Relaxed structures: Nb6ON5

In Nb6ON5, every Nb atom was replaced by V or Ta. Each began in the structure of Nb6ON5, and the atoms and the lattice relaxed within its symmetry.

Nb6ON5 (I4/mmm), relaxed in rMS-RPBEl (VASP):
{"group": "I4/mmm", "cell": {"a": 6.058, "c": 8.32}, "sites": [["N", "2b", 0, 0, 0.5], ["N", "8f", 0.25, 0.25, 0.25], ["Nb", "4d", 0, 0.5, 0.25], ["Nb", "8h", 0.2445, 0.2445, 0.5], ["O", "2a", 0, 0, 0]]}

V6ON5 (I4/mmm), relaxed in r2SCAN (our DFT code):
{"group": "I4/mmm", "cell": {"a": 5.588, "c": 7.693}, "sites": [["N", "2b", 0, 0, 0.5], ["N", "8f", 0.25, 0.25, 0.25], ["O", "2a", 0, 0, 0], ["V", "4d", 0, 0.5, 0.25], ["V", "8h", 0.2452, 0.2452, 0.5]]}

V6ON5 (I4/mmm), relaxed in PBEsol (our DFT code):
{"group": "I4/mmm", "cell": {"a": 5.538, "c": 7.715}, "sites": [["N", "2b", 0, 0, 0.5], ["N", "8f", 0.25, 0.25, 0.25], ["O", "2a", 0, 0, 0], ["V", "4d", 0, 0.5, 0.25], ["V", "8h", 0.246, 0.246, 0.5]]}

V6ON5 (I4/mmm), relaxed in rMS-RPBEl (VASP):
{"group": "I4/mmm", "cell": {"a": 5.618, "c": 7.732}, "sites": [["N", "2b", 0, 0, 0.5], ["N", "8f", 0.25, 0.25, 0.25], ["O", "2a", 0, 0, 0], ["V", "4d", 0, 0.5, 0.25], ["V", "8h", 0.2449, 0.2449, 0.5]]}

Ta6ON5 (I4/mmm), relaxed in PBEsol (our DFT code):
{"group": "I4/mmm", "cell": {"a": 5.999, "c": 8.287}, "sites": [["N", "2b", 0, 0, 0.5], ["N", "8f", 0.25, 0.25, 0.25], ["O", "2a", 0, 0, 0], ["Ta", "4d", 0, 0.5, 0.25], ["Ta", "8h", 0.2451, 0.2451, 0.5]]}

Ta6ON5 (I4/mmm), relaxed in rMS-RPBEl (VASP):
{"group": "I4/mmm", "cell": {"a": 6.046, "c": 8.3}, "sites": [["N", "2b", 0, 0, 0.5], ["N", "8f", 0.25, 0.25, 0.25], ["O", "2a", 0, 0, 0], ["Ta", "4d", 0, 0.5, 0.25], ["Ta", "8h", 0.2442, 0.2442, 0.5]]}

V6ON5 (I4/mmm), held on the lattice of Nb6ON5, spin-polarized, relaxed in r2SCAN (our DFT code):
{"group": "I4/mmm", "cell": {"a": 6.061, "c": 8.296}, "sites": [["N", "2b", 0, 0, 0.5], ["N", "8f", 0.25, 0.25, 0.25], ["O", "2a", 0, 0, 0], ["V", "4d", 0, 0.5, 0.25], ["V", "8h", 0.2424, 0.2424, 0.5]]}

V6ON5 (I4/mmm), held on the lattice of Nb6ON5, spin-polarized, relaxed in PBEsol (our DFT code):
{"group": "I4/mmm", "cell": {"a": 5.998, "c": 8.315}, "sites": [["N", "2b", 0, 0, 0.5], ["N", "8f", 0.25, 0.25, 0.25], ["O", "2a", 0, 0, 0], ["V", "4d", 0, 0.5, 0.25], ["V", "8h", 0.2409, 0.2409, 0.5]]}

V6ON5 (I4/mmm), held on the lattice of Nb6ON5, spin-polarized, relaxed in rMS-RPBEl (VASP):
{"group": "I4/mmm", "cell": {"a": 6.057, "c": 8.32}, "sites": [["N", "2b", 0, 0, 0.5], ["N", "8f", 0.25, 0.25, 0.25], ["O", "2a", 0, 0, 0], ["V", "4d", 0, 0.5, 0.25], ["V", "8h", 0.2436, 0.2436, 0.5]]}
